Orthorhombic Pr2CoCu3B4 from first principles

Pr2CoCu3B4 was built from PrCo2B2 (I4/mmm) by replacing 75% of the Co by Cu in an ordered pattern.

Method
PBEsol: plane-wave DFT (VASP), gave the structure
HSE06: hybrid DFT (our DFT code), at the PBEsol geometry
SCAN+rVV10: meta-GGA DFT (VASP), at the PBEsol geometry

Computing times, on virtual CPUs of a shared AMD EPYC server
Method | k-points | One run
PBEsol (VASP) | 6×6×6 | not given
SCAN+rVV10 (VASP) | 6×6×6 | not given
HSE06 (our DFT code) | 6×6×6 | 41 min on 8 CPUs
HSE12s (our DFT code) | 6×6×6 | 45 min on 8 CPUs
One run is the wall time to compute the 10-atom cell from scratch, at fixed geometry with those k-points, plus any analysis of its bands, orbitals and charges, which differs between methods.

PBEsol: Without U the 4f levels lie too near the Fermi level. HSE06: An open 4f shell can settle in one of several states, which need not be the lowest. SCAN+rVV10: Without U the 4f levels lie too near the Fermi level. HSE06 tends to make a metal's bands too wide and its moments too large, so a GGA is often nearer to measurement. SCAN+rVV10 is the meta-GGA SCAN with nonlocal correlation for dispersion forces. The density of states is a broadened average over interpolated bands, and can be 20% or more from the value at the Fermi level itself. Bulk Pr2CoCu3B4 was computed with parallel spins. At its relaxed geometry under PBEsol, one antiparallel start ends about 20 meV per magnetic atom higher, and no other order was tried.

Structure
The crystal is orthorhombic (C222). Its primitive cell in POSCAR format:
Pr2CoCu3B4
1.0
3.5229 3.5229 0
3.5274 -3.5274 0
1.7614 1.7614 -4.9971
B Cu Co Pr
4 3 1 2
Direct
0.375 0.9823 0.2774
0.8476 0.5177 0.2774
0.1524 0.5177 0.7226
0.625 0.9823 0.7226
0 0.25 0.5
0.5 0.25 0.5
0 0.75 0.5
0.5 0.75 0.5
0 0.0106 0
0.5 0.4894 0

Properties
Method | Formation energy (eV/atom) | Spin moment per atom (μB) | Volume per atom (Å³) | Density of states within 0.4 eV of E_F (states/eV per atom)
PBEsol | −0.102 | 0.43 | 12.42 | 1.59
HSE06 | n/a | 0.56 | n/a | 0.37
SCAN+rVV10 | n/a | 0.55 | n/a | 0.72

It has no band gap in PBEsol, and the states at the Fermi level are mainly Pr f. It has none in HSE06 or HSE12s either. PBEsol in our DFT code has no result, as it didn't converge within the allowed steps. LDA+U+SOC in the program VASP has no result, as it failed a test of convergence.